Au2SeP (R-3m)

This crystal was modelled from Ag2SeS (C2/m; itself made from NaS by substitution) by replacing S by P, then replacing Ag by Cu, then replacing Cu by Au.

The geometry is from PBEsol (VASP, 520 eV cutoff) under symmetry constraints. Values from the machine-learned potential PET-OMat-S follow a separate relaxation.

Computing times, on virtual CPUs of a shared server
Method | k-points | One run
PBEsol (VASP) | 12×12×12 | not given
r2SCAN (GPAW) | 12×12×12 | 8 min on 6 CPUs
PET-OMat-S | n/a | under 1 s on 1 CPU
One run is the wall time to compute the 4-atom cell from scratch, at fixed geometry with those k-points, plus any analysis of its bands, orbitals and charges, which differs between methods.

A machine-learned potential finds that this structure, once disturbed, distorts and gains at least 226 meV per atom. The density of states is a broadened average over interpolated bands, and can be 20% or more from the value at the Fermi level itself. The formation energy's elemental references include orthorhombic P. The Fermi velocity is from interpolated bands, which at times puts it 10 to 20% too low.

Formation energy (eV/atom): PBEsol gives 0.083, PET-OMat-S gives 0.135
Volume per atom (Å³): PBEsol gives 18.17, PET-OMat-S gives 19.01
Bulk modulus (GPa): PET-OMat-S gives 96
Density of states at E_F (states/eV per atom): PBEsol gives 0.46
Mean Fermi velocity (10⁵ m/s): PBEsol gives 8.4

It has no band gap in PBEsol, and the states at the Fermi level are mainly Au d and Se p.

At 0 K, PET-OMat-S finds it unstable, with imaginary vibration at the zone centre (down to 104i cm⁻¹). In PBEsol it is unstable against its elements.

{"space_group": "R-3m (No. 166, hexagonal axes)", "abc_angstrom": [3.707, 3.707, 18.317], "angles": [90, 90, 120], "sites": [["P", "3b", 0, 0, 0.5], ["Se", "3a", 0, 0, 0], ["Au", "6c", 0, 0, 0.2425]]}